Relaxed structures: HfZr2N3

In HfZr2N3, one N atom in 12 (next to 3 Hf and 3 Zr) was replaced by O or F. All runs used one cell of 24 atoms, in which the atoms and the lattice relaxed.

F substituting for N (next to 3 Hf and 3 Zr) in HfZr2N3 (P-3m1), 1 in 12, relaxed in PBEsol (VASP):
{"group": "P3m1", "cell": {"a": 6.447, "c": 7.87}, "sites": [["F", "1a", 0, 0, 0.8488], ["Hf", "1c", "2/3", "1/3", 0.9976], ["Hf", "3d", 0.1778, 0.3555, 0.0084], ["N", "1b", "1/3", "2/3", 0.1667], ["N", "1c", "2/3", "1/3", 0.4923], ["N", "3d", 0.1646, 0.3292, 0.5021], ["N", "3d", 0.3287, 0.1643, 0.1562], ["N", "3d", 0.5001, 0.0001, 0.84], ["Zr", "1a", 0, 0, 0.3336], ["Zr", "1b", "1/3", "2/3", 0.6676], ["Zr", "3d", 0.0014, 0.5007, 0.3329], ["Zr", "3d", 0.3544, 0.1772, 0.6582]]}
